Al8PAs7 (R3m)

Al8PAs7 was derived from In8PAs7 (R3m; itself made from InAs by substitution) by replacing In by Al.

The DFT code relaxed the cell in r2SCAN, with the DFT code's soft PAW datasets, plane waves to 500 eV, Gaussian smearing of 0.02 eV. That geometry also served for the hybrid HSE06.

Computing times, on virtual CPUs of a shared AMD EPYC server
Method | k-points | One run
r2SCAN | 8×8×8 | 2.4 min on 2 CPUs
r2SCAN+D3(BJ)-ATM | 8×8×8 | 92 s on 2 CPUs
HSE06 | 4×4×4 | 1.8 min on 4 CPUs
PBE0 | 4×4×4 | 1.9 min on 4 CPUs
One run is the wall time to compute the 16-atom cell from scratch, at fixed geometry with those k-points, plus any analysis of its bands, orbitals and charges, which differs between methods.

The formation energy's elemental references include orthorhombic P. For the thermal conductivity, force constants were fitted to randomly displaced supercells, with k-meshes of their own, for the phonons' Boltzmann equation with three-phonon, four-phonon and isotope scattering. The crystal is perfect, ordered and at its 0 K volume, and conduction and scattering by electrons are left out. With r2SCAN or PBEsol, half of about 90 measured crystals came within a fifth and nine in ten within a factor of 2, not counting the softest and most anharmonic, for which no value is given. A random alloy can conduct several times less than an ordered one, and tens of times less if its masses differ widely. A learned potential lacks long-range dipole forces, and is typically 10 to 25% from DFT.

data_Al8PAs7
_symmetry_space_group_name_H-M 'R3m'
_symmetry_Int_Tables_number 160
_cell_length_a 3.997
_cell_length_b 3.997
_cell_length_c 78.328
_cell_angle_alpha 90
_cell_angle_beta 90
_cell_angle_gamma 120
loop_
_atom_site_label
_atom_site_fract_x
_atom_site_fract_y
_atom_site_fract_z
P1 0 0 0.7499
As1 0 0 0.0006
As2 0 0 0.6253
As3 0 0 0.25
As4 0 0 0.8747
As5 0 0 0.4995
As6 0 0 0.1242
As7 0 0 0.3758
Al1 0 0 0.6567
Al2 0 0 0.2814
Al3 0 0 0.9061
Al4 0 0 0.5308
Al5 0 0 0.1556
Al6 0 0 0.7803
Al7 0 0 0.4072
Al8 0 0 0.0319

Band gap (eV): r2SCAN gives 1.76, HSE06 gives 2.06
Formation energy (eV/atom): r2SCAN gives −0.645
Volume per atom (Å³): r2SCAN gives 22.58
Mean lattice thermal conductivity at 300 K (W/(m K)): r2SCAN gives 63.6

In r2SCAN the gap is indirect; the valence edge is mainly As p; the conduction edge is mainly Al p. PBE0 typically makes a semiconductor's gap 0.5 eV too wide. The hybrid PBE0 in a DFT program disagrees on the band gap, giving 2.74 eV. PBEsol in a DFT program disagrees on the formation energy, giving −0.453 eV/atom.

At 0 K, r2SCAN finds no imaginary vibration at the zone centre.